Monoclinic Ca2Ni3PdGe2P2 from first principles

Ca2Ni3PdGe2P2 was modelled from CaRh2GeP (I4mm) by replacing 25% of the Rh by Pd in an ordered pattern, then replacing Rh by Ni.

How was it computed?
We optimised the atoms and lattice with plane-wave r2SCAN in VASP, keeping the symmetry. For comparison we relaxed it with the machine-learned potential PET-OMat-S.

Computing times, on virtual CPUs of a shared Intel Xeon server
Method | k-points | One run
r2SCAN (VASP) | 7×6×7 | not given
r2SCAN (GPAW) | 7×6×7 | 34 min on 8 CPUs
PET-OMat-S | n/a | under 1 s on 1 CPU
One run is the wall time to compute the 10-atom cell from scratch, at fixed geometry with those k-points, plus any analysis of its bands, orbitals and charges, which differs between methods.

The properties listed below are for a state with no moment on Ni. The formation energy's elemental references include orthorhombic P. The density of states is a broadened average over interpolated bands, and can be 20% or more from the value at the Fermi level itself.

Where are the atoms?
Monoclinic, C2 (No. 5), with a = 5.719 Å, b = 9.707 Å, c = 5.714 Å, β = 90.4°
P 4c (0.262, 0.622, 0.237)
Ca 4c (0.246, 0.250, 0.254)
Ge 4c (0.239, 0.875, 0.238)
Pd 2b (0, 0.508, 1/2)
Ni 2a (0, 0.009, 0), 2b (0, 0.008, 1/2), 2a (0, 0.510, 0)

What does the calculation predict?
Method | Formation energy (eV/atom) | Volume per atom (Å³) | Bulk modulus (GPa) | Density of states at E_F (states/eV per atom)
r2SCAN | −0.763 | 15.86 | n/a | 0.52
PET-OMat-S | −0.716 | 16.19 | 97 | n/a

It has no band gap in r2SCAN.

What is known of its stability?
At 0 K, PET-OMat-S finds no imaginary vibration in a supercell of 80 atoms.